Relaxed structures from a DFT study of Si on Cd's site in CdSe (P63mc)

They can include metastable forms and reference structures, such as a clean host or a free molecule. Learned potentials proposed many of the starting structures, and made any amorphous part.

A periodic cell (Cd23Se24Si, charge +2), relaxed in r2SCAN+rVV10:
48
Lattice="8.6326 0 -7.0431 -4.3163 7.476 -7.0431 4.3163 7.476 7.0431" pbc="T T T"
Se 2.124 8.74 -7.966
Se 6.454 8.69 -7.961
Se 4.283 4.981 -7.925
Cd 4.315 2.546 -6.966
Si 8.627 2.488 -7.037
Cd 2.134 6.248 -7.027
Cd 6.414 6.208 -7.037
Cd 8.615 9.931 -7.024
Cd 4.301 9.962 -7.03
Cd 6.514 13.663 -7.04
Se 8.648 2.498 -4.71
Se 2.135 6.238 -4.373
Se 6.467 6.239 -4.413
Se 0.016 9.979 -4.418
Se 4.321 9.975 -4.393
Se 8.646 9.951 -4.372
Se 6.484 13.706 -4.417
Se 4.298 2.502 -4.332
Se -2.144 6.208 -4.336
Cd 6.454 1.224 -3.565
Cd 8.62 5.029 -3.56
Cd -2.096 8.708 -3.557
Cd 0.025 4.928 -3.54
Cd 4.306 5.019 -3.525
Cd 2.171 8.728 -3.509
Cd 6.473 8.73 -3.509
Cd 8.619 12.441 -3.524
Cd 0.038 12.46 -3.526
Cd 4.327 12.461 -3.51
Se 4.329 5.005 -0.882
Se 8.659 4.985 -0.92
Se 2.122 8.653 -0.864
Se 6.54 8.727 -0.865
Se 0.004 12.426 -0.884
Se 4.274 12.506 -0.865
Se 1.884 1.378 -0.758
Se 0.002 4.679 -0.757
Se 11.045 8.878 -0.758
Cd 4.31 9.959 -0.093
Cd 4.315 2.543 0.001
Cd 6.502 6.233 0.012
Cd 2.203 6.194 0.079
Cd 2.102 13.665 0.073
Se 4.324 9.967 2.575
Se 2.176 6.247 2.712
Se 6.497 6.252 2.667
Cd 6.428 8.732 3.502
Cd 2.2 8.767 3.495

A periodic cell (Cd23Se24Si), relaxed in r2SCAN+rVV10:
48
Lattice="8.6326 0 -7.0431 -4.3163 7.476 -7.0431 4.3163 7.476 7.0431" pbc="T T T"
Cd 4.327 4.995 -10.576
Cd 2.175 8.735 -10.558
Se 4.332 4.971 -7.93
Se 2.121 8.724 -7.918
Se 6.49 8.696 -7.879
Cd 2.171 6.226 -7.057
Cd 6.519 6.179 -7.06
Cd -2.169 6.275 -7.061
Cd 4.307 9.953 -7.075
Si 8.554 2.492 -7
Se 4.324 2.479 -4.418
Se -2.145 6.24 -4.414
Se 2.176 6.23 -4.413
Se 6.504 6.212 -4.415
Se 0.008 9.966 -4.399
Se 4.326 9.978 -4.421
Se 8.631 9.979 -4.412
Se 6.486 13.723 -4.41
Se 8.685 2.475 -4.341
Cd 0.01 4.98 -3.574
Cd 4.335 4.977 -3.553
Cd 6.477 8.713 -3.56
Cd 2.151 1.268 -3.525
Cd 8.649 4.979 -3.489
Cd -2.115 8.708 -3.464
Cd 2.176 8.728 -3.548
Cd 4.327 12.471 -3.544
Se 2.033 1.348 -0.852
Se 0.042 4.882 -0.917
Se 4.325 4.984 -0.907
Se 8.616 4.983 -0.852
Se 2.151 8.716 -0.904
Se 6.451 8.718 -0.91
Se 10.788 8.712 -0.937
Se 0.001 12.474 -0.884
Se 4.31 12.49 -0.895
Cd 4.29 2.509 0.004
Cd 2.165 6.224 -0.036
Cd 6.461 6.243 0.01
Cd 10.781 6.23 -0.011
Cd 8.615 9.944 -0.031
Cd 0.011 9.979 -0.008
Cd 4.303 9.986 -0.043
Se 2.157 6.206 2.606
Se 4.309 9.962 2.603
Se 6.469 6.246 2.655
Cd 4.316 4.985 3.516
Cd 2.145 8.702 3.46

A periodic cell (Cd23Se24Si, charge +1, atomic moments summing to 0.6 μB), relaxed in r2SCAN+rVV10:
48
Lattice="8.6326 0 -7.0431 -4.3163 7.476 -7.0431 4.3163 7.476 7.0431" pbc="T T T"
Se 4.308 4.976 -7.938
Se 2.122 8.737 -7.945
Se 6.47 8.697 -7.935
Cd 6.463 6.195 -7.055
Cd 4.305 9.961 -7.051
Cd 4.315 2.509 -7.027
Si 8.619 2.494 -7.04
Cd 2.155 6.239 -7.048
Cd 8.63 9.957 -7.045
Cd 6.491 13.694 -7.05
Se 8.648 2.482 -4.595
Se 4.309 2.486 -4.382
Se -2.144 6.225 -4.378
Se 2.153 6.231 -4.398
Se 6.483 6.224 -4.422
Se 0.005 9.97 -4.407
Se 4.32 9.977 -4.408
Se 8.643 9.962 -4.396
Se 6.482 13.714 -4.417
Cd 0.015 4.95 -3.566
Cd 4.319 4.994 -3.551
Cd 6.47 1.24 -3.54
Cd 8.63 4.994 -3.539
Cd -2.128 8.717 -3.524
Cd 2.169 8.726 -3.536
Cd 6.476 8.722 -3.547
Cd 4.324 12.469 -3.53
Cd 8.632 12.455 -3.538
Se 4.327 4.997 -0.905
Se 8.644 4.988 -0.901
Se 2.136 8.683 -0.892
Se 6.506 8.722 -0.898
Se 0.002 12.454 -0.89
Se 4.295 12.497 -0.885
Se 1.956 1.365 -0.81
Se 0.018 4.761 -0.835
Se 10.968 8.826 -0.827
Cd 4.311 9.968 -0.078
Cd 4.301 2.535 0.008
Cd 2.182 6.207 0.015
Cd 6.483 6.237 0.001
Cd 2.125 13.701 0.028
Se 4.312 9.961 2.58
Se 2.163 6.226 2.655
Se 6.479 6.247 2.653
Cd 4.331 4.985 3.511
Cd 2.175 8.732 3.483
Cd 6.441 8.74 3.493

A periodic cell (Cd47Se48Si, charge +2), relaxed in r2SCAN+rVV10:
96
Lattice="0 0 14.0861 12.9489 7.476 0 0 14.9521 0" pbc="T T T"
Si 0 2.488 0.003
Cd 4.32 2.56 0.034
Cd 6.497 6.242 0.026
Cd 4.316 9.963 0.006
Cd 6.442 13.716 0.026
Cd 10.719 13.667 0.038
Cd 12.947 17.405 0.026
Cd 10.848 21.133 0.037
Cd 2.222 6.191 0.059
Cd 8.631 10.037 0.06
Cd 2.089 13.659 0.058
Se 0.003 2.489 2.325
Se 4.318 9.966 2.649
Se 8.636 17.443 2.64
Se 4.33 2.511 2.654
Se 2.181 6.225 2.674
Se 6.484 6.232 2.663
Se 0.002 9.957 2.663
Se 8.627 9.988 2.674
Se 2.145 13.687 2.672
Se 6.468 13.709 2.663
Se 10.769 13.702 2.656
Se 10.806 21.162 2.655
Cd 10.749 8.689 3.474
Cd 12.944 12.515 3.475
Cd 2.219 16.171 3.477
Cd 6.493 16.196 3.549
Cd 10.786 16.209 3.55
Cd 8.627 19.923 3.549
Cd 4.347 4.992 3.576
Cd 2.165 8.738 3.557
Cd 6.459 8.716 3.556
Cd 4.33 12.444 3.557
Cd 8.609 12.479 3.577
Cd 12.944 19.904 3.576
Se 2.151 1.251 6.108
Se 0.001 4.968 6.107
Se 10.806 8.726 6.107
Se 4.319 4.979 6.21
Se 2.164 8.711 6.194
Se 6.483 8.728 6.194
Se 4.308 12.459 6.194
Se 8.636 12.46 6.211
Se 6.468 16.204 6.187
Se 10.79 16.182 6.188
Se 8.646 19.938 6.188
Se 12.947 19.934 6.21
Cd 0.004 2.49 6.977
Cd 2.148 6.217 7.049
Cd 6.487 6.232 7.054
Cd 10.793 6.246 7.058
Cd 0.001 9.955 7.055
Cd 4.319 9.966 7.071
Cd 8.651 9.96 7.05
Cd 2.157 13.72 7.051
Cd 6.468 13.711 7.055
Cd 10.808 13.694 7.06
Cd 4.305 17.435 7.059
Cd 8.636 17.442 7.055
Se 0.004 2.489 9.63
Se 2.138 6.219 9.716
Se 6.484 6.233 9.699
Se 10.79 6.26 9.723
Se 0.003 9.956 9.7
Se 4.318 9.965 9.722
Se 8.654 9.95 9.717
Se 2.163 13.727 9.718
Se 6.468 13.706 9.7
Se 10.823 13.687 9.725
Se 4.293 17.424 9.724
Se 8.636 17.441 9.707
Cd 2.119 1.258 10.54
Cd 0.013 4.936 10.542
Cd 4.326 4.986 10.523
Cd 10.827 8.75 10.54
Cd -0.001 12.448 10.521
Cd 8.627 12.462 10.524
Cd 2.159 8.721 10.579
Cd 6.475 8.718 10.579
Cd 4.319 12.456 10.578
Cd 6.479 16.195 10.565
Cd 10.792 16.196 10.565
Cd 8.633 19.932 10.564
Se 4.339 4.998 13.178
Se 8.669 5.016 13.219
Se 2.147 8.659 13.232
Se 6.53 8.738 13.231
Se -0.001 12.42 13.176
Se 4.265 12.493 13.23
Se 8.598 12.468 13.178
Se 10.801 16.136 13.219
Se 6.421 16.21 13.22
Se 1.894 1.389 13.328
Se 0.002 4.678 13.329
Se 11.05 8.87 13.328
Cd 8.632 17.439 14.082

A periodic cell (Cd47Se48Si), relaxed in r2SCAN+rVV10:
96
Lattice="0 0 14.0861 12.9489 7.476 0 0 14.9521 0" pbc="T T T"
Cd 4.286 2.492 0.017
Cd 6.479 6.228 0.005
Cd 10.776 6.228 0.003
Cd 4.299 9.988 0.004
Cd 2.141 13.744 0.009
Cd 6.478 13.703 0.01
Cd 10.818 13.669 0.004
Cd 8.629 17.417 0.006
Cd 12.935 17.447 0.007
Si 12.883 9.969 0.053
Se 2.152 6.227 2.638
Se 6.478 6.229 2.65
Se 10.794 6.242 2.647
Se 4.319 9.969 2.649
Se 8.65 9.96 2.635
Se 10.811 13.689 2.647
Se 0.047 2.49 2.712
Se 0 9.972 2.651
Se 2.166 13.716 2.652
Se 6.48 13.704 2.655
Se 4.321 17.439 2.659
Se 8.643 17.439 2.652
Cd 4.313 4.988 3.523
Cd 2.158 8.72 3.517
Cd 6.481 8.726 3.518
Cd 10.806 8.731 3.546
Cd 0.004 12.466 3.522
Cd 4.318 12.46 3.527
Cd 8.64 12.453 3.516
Cd 6.486 16.196 3.53
Cd 10.798 16.186 3.521
Cd 8.639 19.934 3.521
Cd 0.012 4.987 3.567
Cd 2.194 16.182 3.589
Se 0.001 4.997 6.203
Se 4.318 4.982 6.17
Se 2.156 8.727 6.164
Se 6.468 8.723 6.164
Se 10.778 8.715 6.19
Se 0.01 12.457 6.169
Se 4.316 12.463 6.174
Se 8.63 12.464 6.162
Se 2.18 16.186 6.221
Se 6.478 16.195 6.178
Se 10.792 16.197 6.168
Se 8.631 19.927 6.167
Cd 0 2.487 7.028
Cd 6.479 6.231 7.043
Cd 4.314 9.971 7.047
Cd 8.62 9.975 7.044
Cd 10.792 21.166 7.041
Cd 2.171 6.241 7.051
Cd 2.161 13.69 7.08
Cd 6.475 13.704 7.056
Cd 10.779 13.712 7.059
Cd 8.637 17.439 7.056
Cd 12.947 17.442 7.051
Cd 4.334 17.451 7.072
Se 4.313 2.492 9.72
Se 2.167 6.236 9.697
Se 6.481 6.232 9.69
Se 4.309 9.977 9.694
Se 8.614 9.979 9.687
Se 12.931 9.962 9.679
Se 2.153 13.716 9.73
Se 6.471 13.707 9.702
Se 10.781 13.705 9.706
Se 8.63 17.435 9.704
Se 12.943 17.443 9.697
Se 10.791 21.156 9.684
Cd 0.001 4.985 10.536
Cd 10.764 8.701 10.516
Cd 2.142 1.264 10.583
Cd 4.324 4.99 10.57
Cd 2.153 8.728 10.573
Cd 6.465 8.723 10.566
Cd 4.314 12.465 10.582
Cd 8.625 12.46 10.581
Cd 6.472 16.194 10.588
Cd 10.79 16.195 10.583
Cd 8.629 19.928 10.577
Cd 12.947 19.93 10.582
Se 0.016 4.903 13.204
Se 4.314 4.981 13.218
Se 2.144 8.73 13.217
Se 6.451 8.725 13.214
Se 10.793 8.715 13.163
Se 4.296 12.491 13.226
Se 8.638 12.453 13.225
Se 6.447 16.193 13.23
Se 10.792 16.166 13.226
Se 8.628 19.913 13.222
Se 12.947 19.944 13.226
Se 2.035 1.321 13.255
Cd 2.154 6.233 14.076
Cd 8.623 9.949 14.072

A periodic cell (Cd23Se24Si, charge +2), relaxed in HSE06:
48
Lattice="8.6326 0 -7.0431 -4.3163 7.476 -7.0431 4.3163 7.476 7.0431" pbc="T T T"
Se 2.123 8.739 -7.965
Se 6.454 8.689 -7.964
Se 4.277 4.982 -7.923
Si 8.629 2.489 -7.032
Cd 4.303 2.552 -6.962
Cd 2.127 6.246 -7.027
Cd 6.403 6.208 -7.036
Cd 8.615 9.927 -7.025
Cd 4.302 9.96 -7.028
Cd 6.514 13.652 -7.039
Se 8.644 2.498 -4.706
Se 2.138 6.238 -4.374
Se 6.465 6.241 -4.415
Se 0.02 9.983 -4.417
Se 4.323 9.975 -4.389
Se 8.65 9.953 -4.373
Se 6.485 13.701 -4.418
Se 4.298 2.507 -4.333
Se -2.144 6.207 -4.335
Cd 6.443 1.215 -3.565
Cd 0.027 4.926 -3.551
Cd 8.621 5.043 -3.563
Cd -2.085 8.706 -3.561
Cd 4.307 5.022 -3.522
Cd 2.171 8.728 -3.509
Cd 6.479 8.732 -3.51
Cd 8.62 12.44 -3.523
Cd 0.043 12.46 -3.523
Cd 4.327 12.464 -3.51
Se 4.332 5.007 -0.879
Se 8.656 4.983 -0.922
Se 2.123 8.652 -0.865
Se 6.534 8.729 -0.866
Se 0.004 12.421 -0.881
Se 4.272 12.502 -0.866
Se 1.878 1.376 -0.761
Se 0.002 4.675 -0.761
Se 11.049 8.883 -0.757
Cd 4.307 9.957 -0.092
Cd 4.318 2.55 0.004
Cd 6.503 6.236 0.014
Cd 2.213 6.196 0.083
Cd 2.099 13.652 0.079
Se 4.325 9.968 2.576
Se 2.183 6.249 2.712
Se 6.496 6.254 2.667
Cd 6.426 8.736 3.492
Cd 2.205 8.77 3.488

A periodic cell (Cd23Se24Si, charge +1, net moment 1 μB), relaxed in HSE06:
48
Lattice="8.6326 0 -7.0431 -4.3163 7.476 -7.0431 4.3163 7.476 7.0431" pbc="T T T"
Se 4.308 4.976 -7.938
Se 2.122 8.737 -7.945
Se 6.47 8.697 -7.935
Cd 6.463 6.195 -7.055
Cd 4.305 9.961 -7.051
Cd 4.315 2.509 -7.027
Si 8.619 2.494 -7.04
Cd 2.155 6.239 -7.048
Cd 8.63 9.957 -7.045
Cd 6.491 13.694 -7.05
Se 8.648 2.482 -4.595
Se 4.309 2.486 -4.382
Se -2.144 6.225 -4.378
Se 2.153 6.231 -4.398
Se 6.483 6.224 -4.422
Se 0.005 9.97 -4.407
Se 4.32 9.977 -4.408
Se 8.643 9.962 -4.396
Se 6.482 13.714 -4.417
Cd 0.015 4.95 -3.566
Cd 4.319 4.994 -3.551
Cd 6.47 1.24 -3.54
Cd 8.63 4.994 -3.539
Cd -2.128 8.717 -3.524
Cd 2.169 8.726 -3.536
Cd 6.476 8.722 -3.547
Cd 4.324 12.469 -3.53
Cd 8.632 12.455 -3.538
Se 4.327 4.997 -0.905
Se 8.644 4.988 -0.901
Se 2.136 8.683 -0.892
Se 6.506 8.722 -0.898
Se 0.002 12.454 -0.89
Se 4.295 12.497 -0.885
Se 1.956 1.365 -0.81
Se 0.018 4.761 -0.835
Se 10.968 8.826 -0.827
Cd 4.311 9.968 -0.078
Cd 4.301 2.535 0.008
Cd 2.182 6.207 0.015
Cd 6.483 6.237 0.001
Cd 2.125 13.701 0.028
Se 4.312 9.961 2.58
Se 2.163 6.226 2.655
Se 6.479 6.247 2.653
Cd 4.331 4.985 3.511
Cd 2.175 8.732 3.483
Cd 6.441 8.74 3.493

A periodic cell (Cd23Se24Si), relaxed in HSE06:
48
Lattice="8.6326 0 -7.0431 -4.3163 7.476 -7.0431 4.3163 7.476 7.0431" pbc="T T T"
Cd 4.33 4.998 -10.577
Cd 2.178 8.736 -10.553
Se 4.33 4.97 -7.93
Se 2.117 8.719 -7.912
Se 6.489 8.692 -7.874
Cd 2.169 6.222 -7.059
Cd 6.518 6.176 -7.06
Cd -2.173 6.277 -7.064
Cd 4.304 9.948 -7.074
Si 8.55 2.491 -6.995
Se 4.328 2.481 -4.421
Se -2.144 6.242 -4.416
Se 2.183 6.232 -4.415
Se 6.506 6.215 -4.414
Se 0.009 9.968 -4.398
Se 4.329 9.98 -4.418
Se 8.631 9.985 -4.414
Se 6.489 13.726 -4.408
Se 8.688 2.479 -4.312
Cd 0.015 4.984 -3.58
Cd 4.34 4.976 -3.553
Cd 6.481 8.714 -3.558
Cd 2.155 1.271 -3.53
Cd 8.651 4.982 -3.485
Cd -2.112 8.707 -3.46
Cd 2.179 8.728 -3.547
Cd 4.33 12.473 -3.543
Se 10.776 8.701 -0.952
Se 2.038 1.341 -0.859
Se 0.037 4.897 -0.925
Se 4.323 4.981 -0.904
Se 2.149 8.717 -0.901
Se 6.449 8.719 -0.907
Se -0.002 12.472 -0.885
Se 4.302 12.49 -0.893
Se 8.614 4.98 -0.848
Cd 4.283 2.505 0.003
Cd 2.163 6.221 -0.039
Cd 6.459 6.242 0.007
Cd 10.779 6.229 -0.012
Cd 8.618 9.94 -0.035
Cd 0.008 9.978 -0.01
Cd 4.302 9.986 -0.042
Se 2.159 6.206 2.605
Se 4.311 9.965 2.602
Se 6.474 6.249 2.654
Cd 4.319 4.987 3.513
Cd 2.145 8.7 3.451

A periodic cell (Cd23Se24Si, charge +2), relaxed in DD-RSH-CAM:
48
Lattice="8.6326 0 -7.0431 -4.3163 7.476 -7.0431 4.3163 7.476 7.0431" pbc="T T T"
Se 2.122 8.74 -7.966
Se 6.454 8.687 -7.966
Se 4.278 4.981 -7.922
Si 8.63 2.489 -7.032
Cd 4.309 2.551 -6.962
Cd 2.128 6.247 -7.027
Cd 6.408 6.206 -7.039
Cd 8.614 9.927 -7.025
Cd 4.302 9.96 -7.028
Cd 6.514 13.658 -7.042
Se 8.643 2.497 -4.717
Se 2.136 6.237 -4.373
Se 6.466 6.24 -4.417
Se 0.018 9.982 -4.419
Se 4.323 9.975 -4.388
Se 8.651 9.952 -4.372
Se 6.486 13.703 -4.419
Se 4.298 2.506 -4.332
Se -2.144 6.208 -4.334
Cd 6.447 1.218 -3.567
Cd 8.621 5.038 -3.566
Cd -2.09 8.708 -3.564
Cd 0.026 4.926 -3.547
Cd 4.307 5.022 -3.522
Cd 2.17 8.728 -3.509
Cd 6.479 8.73 -3.51
Cd 8.62 12.44 -3.522
Cd 0.042 12.46 -3.523
Cd 4.327 12.465 -3.51
Se 4.331 5.006 -0.878
Se 8.658 4.983 -0.924
Se 2.122 8.65 -0.864
Se 6.537 8.729 -0.865
Se 0.004 12.423 -0.88
Se 4.27 12.504 -0.864
Se 1.87 1.382 -0.757
Se 0.003 4.664 -0.757
Se 11.058 8.888 -0.753
Cd 4.307 9.958 -0.093
Cd 4.315 2.547 0.001
Cd 6.503 6.235 0.014
Cd 2.209 6.193 0.083
Cd 2.098 13.658 0.079
Se 4.325 9.968 2.575
Se 2.181 6.249 2.713
Se 6.497 6.255 2.668
Cd 6.426 8.737 3.496
Cd 2.206 8.77 3.493

A periodic cell (Cd23Se24Si, charge +1, net moment 1 μB), relaxed in DD-RSH-CAM:
48
Lattice="8.6326 0 -7.0431 -4.3163 7.476 -7.0431 4.3163 7.476 7.0431" pbc="T T T"
Se 4.308 4.976 -7.938
Se 2.122 8.737 -7.945
Se 6.47 8.697 -7.935
Cd 6.463 6.195 -7.055
Cd 4.305 9.961 -7.051
Cd 4.315 2.509 -7.027
Si 8.619 2.494 -7.04
Cd 2.155 6.239 -7.048
Cd 8.63 9.957 -7.045
Cd 6.491 13.694 -7.05
Se 8.648 2.482 -4.595
Se 4.309 2.486 -4.382
Se -2.144 6.225 -4.378
Se 2.153 6.231 -4.398
Se 6.483 6.224 -4.422
Se 0.005 9.97 -4.407
Se 4.32 9.977 -4.408
Se 8.643 9.962 -4.396
Se 6.482 13.714 -4.417
Cd 0.015 4.95 -3.566
Cd 4.319 4.994 -3.551
Cd 6.47 1.24 -3.54
Cd 8.63 4.994 -3.539
Cd -2.128 8.717 -3.524
Cd 2.169 8.726 -3.536
Cd 6.476 8.722 -3.547
Cd 4.324 12.469 -3.53
Cd 8.632 12.455 -3.538
Se 4.327 4.997 -0.905
Se 8.644 4.988 -0.901
Se 2.136 8.683 -0.892
Se 6.506 8.722 -0.898
Se 0.002 12.454 -0.89
Se 4.295 12.497 -0.885
Se 1.956 1.365 -0.81
Se 0.018 4.761 -0.835
Se 10.968 8.826 -0.827
Cd 4.311 9.968 -0.078
Cd 4.301 2.535 0.008
Cd 2.182 6.207 0.015
Cd 6.483 6.237 0.001
Cd 2.125 13.701 0.028
Se 4.312 9.961 2.58
Se 2.163 6.226 2.655
Se 6.479 6.247 2.653
Cd 4.331 4.985 3.511
Cd 2.175 8.732 3.483
Cd 6.441 8.74 3.493

A periodic cell (Cd23Se24Si), relaxed in DD-RSH-CAM:
48
Lattice="8.6326 0 -7.0431 -4.3163 7.476 -7.0431 4.3163 7.476 7.0431" pbc="T T T"
Cd 4.33 4.998 -10.577
Cd 2.179 8.736 -10.554
Se 4.331 4.97 -7.929
Se 2.116 8.719 -7.912
Se 6.489 8.691 -7.873
Cd 2.17 6.222 -7.06
Cd 6.52 6.175 -7.061
Cd -2.173 6.28 -7.065
Cd 4.304 9.947 -7.075
Si 8.55 2.491 -6.995
Se 4.328 2.48 -4.421
Se -2.144 6.242 -4.416
Se 2.183 6.232 -4.415
Se 6.506 6.214 -4.415
Se 0.009 9.969 -4.399
Se 4.329 9.98 -4.418
Se 8.631 9.985 -4.413
Se 6.489 13.726 -4.408
Se 8.688 2.48 -4.317
Cd 0.015 4.983 -3.579
Cd 4.34 4.975 -3.553
Cd 6.481 8.713 -3.558
Cd 2.154 1.271 -3.527
Cd 8.651 4.981 -3.485
Cd -2.113 8.707 -3.461
Cd 2.179 8.728 -3.547
Cd 4.33 12.473 -3.543
Se 10.782 8.704 -0.951
Se 2.032 1.344 -0.857
Se 0.037 4.891 -0.923
Se 4.323 4.981 -0.904
Se 2.149 8.716 -0.9
Se 6.45 8.719 -0.907
Se -0.002 12.473 -0.885
Se 4.301 12.491 -0.893
Se 8.614 4.981 -0.847
Cd 4.28 2.504 0.002
Cd 2.162 6.22 -0.04
Cd 6.459 6.243 0.008
Cd 10.779 6.231 -0.012
Cd 8.62 9.94 -0.036
Cd 0.008 9.979 -0.01
Cd 4.302 9.986 -0.042
Se 2.158 6.205 2.605
Se 4.311 9.964 2.602
Se 6.473 6.25 2.655
Cd 4.318 4.987 3.513
Cd 2.146 8.7 3.451
